Relaxed structures: SrLa2Ag

One point defect at a time was put into SrLa2Ag: Sr vacancy; La-on-Sr antisite; La vacancy (next to 4 Ag, 8 La and 1 Sr). The perfect cell has 32 atoms. Its lattice was held, and the atoms relaxed.

SrLa2Ag (P4mm), relaxed in PBEsol:
{"group": "P4mm", "cell": {"a": 3.776, "c": 9.174}, "sites": [["Ag", "1b", 0.5, 0.5, 0.7821], ["La", "1a", 0, 0, 0.5924], ["La", "1b", 0.5, 0.5, 0.3323], ["Sr", "1a", 0, 0, 0.0001]]}

SrLa2Ag (P4mm), relaxed in r2SCAN+SOC:
{"group": "P4mm", "cell": {"a": 3.851, "c": 9.464}, "sites": [["Ag", "1b", 0.5, 0.5, 0.7822], ["La", "1a", 0, 0, 0.5955], ["La", "1b", 0.5, 0.5, 0.3334], ["Sr", "1a", 0, 0, 0.996]]}

A neutral Sr vacancy in SrLa2Ag (P4mm), 32-atom cell, relaxed in r2SCAN:
{"group": "I4mm", "cell": {"a": 10.894, "c": 18.927}, "sites": [["Ag", "8d", 0, 0.2689, 0.6072], ["Ag", "8d", 0, 0.2836, 0.1152], ["La", "2a", 0, 0, 0.165], ["La", "2a", 0, 0, 0.6936], ["La", "4b", 0, 0.5, 0.2204], ["La", "8c", 0.2472, 0.2472, 0.7017], ["La", "8d", 0, 0.2323, 0.3342], ["La", "8d", 0, 0.2359, 0.8329], ["Sr", "2a", 0, 0, 0.5042], ["Sr", "4b", 0, 0.5, 0.4937], ["Sr", "8c", 0.2288, 0.2288, 0.004]]}

A neutral Sr vacancy in SrLa2Ag (P4mm), 32-atom cell, relaxed in PBEsol:
{"group": "I4mm", "cell": {"a": 10.679, "c": 18.348}, "sites": [["Ag", "8d", 0, 0.2732, 0.6076], ["Ag", "8d", 0, 0.2865, 0.1153], ["La", "2a", 0, 0, 0.166], ["La", "2a", 0, 0, 0.6919], ["La", "4b", 0, 0.5, 0.2237], ["La", "8c", 0.2472, 0.2472, 0.7038], ["La", "8d", 0, 0.2304, 0.3331], ["La", "8d", 0, 0.2307, 0.8344], ["Sr", "2a", 0, 0, 0.5018], ["Sr", "4b", 0, 0.5, 0.4891], ["Sr", "8c", 0.2301, 0.2301, 0.0025]]}

A neutral Sr vacancy in SrLa2Ag (P4mm), 32-atom cell, relaxed in r2SCAN+SOC:
{"group": "I4mm", "cell": {"a": 10.894, "c": 18.929}, "sites": [["Ag", "8d", 0, 0.2683, 0.6074], ["Ag", "8d", 0, 0.283, 0.1152], ["La", "2a", 0, 0, 0.1652], ["La", "2a", 0, 0, 0.6937], ["La", "4b", 0, 0.5, 0.2196], ["La", "8c", 0.2473, 0.2473, 0.7017], ["La", "8d", 0, 0.2331, 0.3343], ["La", "8d", 0, 0.2372, 0.8327], ["Sr", "2a", 0, 0, 0.5043], ["Sr", "4b", 0, 0.5, 0.4941], ["Sr", "8c", 0.2289, 0.2289, 0.004]]}

A neutral La-on-Sr antisite in SrLa2Ag (P4mm), 32-atom cell, relaxed in r2SCAN:
{"group": "I4mm", "cell": {"a": 10.894, "c": 18.927}, "sites": [["Ag", "8d", 0, 0.2546, 0.1066], ["Ag", "8d", 0, 0.2579, 0.6086], ["La", "2a", 0, 0, 0.004], ["La", "2a", 0, 0, 0.1911], ["La", "2a", 0, 0, 0.6968], ["La", "4b", 0, 0.5, 0.2114], ["La", "8c", 0.2489, 0.2489, 0.7017], ["La", "8d", 0, 0.2375, 0.8382], ["La", "8d", 0, 0.2433, 0.3319], ["Sr", "2a", 0, 0, 0.5026], ["Sr", "4b", 0, 0.5, 0.001], ["Sr", "8c", 0.2495, 0.2495, 0.0012]]}

A neutral La-on-Sr antisite in SrLa2Ag (P4mm), 32-atom cell, relaxed in PBEsol:
{"group": "I4mm", "cell": {"a": 10.679, "c": 18.348}, "sites": [["Ag", "8d", 0, 0.2478, 0.1063], ["Ag", "8d", 0, 0.2527, 0.6089], ["La", "2a", 0, 0, 0.1985], ["La", "2a", 0, 0, 0.7023], ["La", "2a", 0, 0, 0.9979], ["La", "4b", 0, 0.5, 0.2067], ["La", "8c", 0.2492, 0.2492, 0.704], ["La", "8d", 0, 0.2427, 0.8383], ["La", "8d", 0, 0.2476, 0.3328], ["Sr", "2a", 0, 0, 0.5006], ["Sr", "4b", 0, 0.5, 0.0002], ["Sr", "8c", 0.2497, 0.2497, 0.9994]]}

A neutral La-on-Sr antisite in SrLa2Ag (P4mm), 32-atom cell, relaxed in r2SCAN+SOC:
{"group": "I4mm", "cell": {"a": 10.894, "c": 18.929}, "sites": [["Ag", "8d", 0, 0.2545, 0.1067], ["Ag", "8d", 0, 0.2578, 0.6087], ["La", "2a", 0, 0, 0.004], ["La", "2a", 0, 0, 0.1915], ["La", "2a", 0, 0, 0.6968], ["La", "4b", 0, 0.5, 0.2111], ["La", "8c", 0.2489, 0.2489, 0.7016], ["La", "8d", 0, 0.2378, 0.8381], ["La", "8d", 0, 0.2434, 0.332], ["Sr", "2a", 0, 0, 0.5025], ["Sr", "4b", 0, 0.5, 0.0009], ["Sr", "8c", 0.2495, 0.2495, 0.0011]]}

A neutral La vacancy (next to 4 Ag, 8 La and 1 Sr) in SrLa2Ag (P4mm), 32-atom cell, relaxed in r2SCAN:
{"group": "I4mm", "cell": {"a": 10.894, "c": 18.927}, "sites": [["Ag", "8d", 0, 0.2753, 0.6011], ["Ag", "8d", 0, 0.2964, 0.1073], ["La", "2a", 0, 0, 0.6878], ["La", "4b", 0, 0.5, 0.221], ["La", "8c", 0.246, 0.246, 0.6941], ["La", "8d", 0, 0.2296, 0.8294], ["La", "8d", 0, 0.233, 0.3288], ["Sr", "2a", 0, 0, 0.143], ["Sr", "2a", 0, 0, 0.4984], ["Sr", "4b", 0, 0.5, 0.4827], ["Sr", "8c", 0.2324, 0.2324, 0.9972]]}

A neutral La vacancy (next to 4 Ag, 8 La and 1 Sr) in SrLa2Ag (P4mm), 32-atom cell, relaxed in PBEsol:
{"group": "I4mm", "cell": {"a": 10.679, "c": 18.348}, "sites": [["Ag", "8d", 0, 0.278, 0.602], ["Ag", "8d", 0, 0.2989, 0.1073], ["La", "2a", 0, 0, 0.6862], ["La", "4b", 0, 0.5, 0.2234], ["La", "8c", 0.2466, 0.2466, 0.6968], ["La", "8d", 0, 0.2262, 0.831], ["La", "8d", 0, 0.2314, 0.3273], ["Sr", "2a", 0, 0, 0.1398], ["Sr", "2a", 0, 0, 0.496], ["Sr", "4b", 0, 0.5, 0.4787], ["Sr", "8c", 0.2342, 0.2342, 0.996]]}

A neutral La vacancy (next to 4 Ag, 8 La and 1 Sr) in SrLa2Ag (P4mm), 32-atom cell, relaxed in r2SCAN+SOC:
{"group": "I4mm", "cell": {"a": 10.894, "c": 18.929}, "sites": [["Ag", "8d", 0, 0.2747, 0.6013], ["Ag", "8d", 0, 0.2957, 0.1073], ["La", "2a", 0, 0, 0.6878], ["La", "4b", 0, 0.5, 0.2201], ["La", "8c", 0.2461, 0.2461, 0.694], ["La", "8d", 0, 0.2311, 0.8291], ["La", "8d", 0, 0.2336, 0.3289], ["Sr", "2a", 0, 0, 0.1432], ["Sr", "2a", 0, 0, 0.4985], ["Sr", "4b", 0, 0.5, 0.4832], ["Sr", "8c", 0.2323, 0.2323, 0.9973]]}
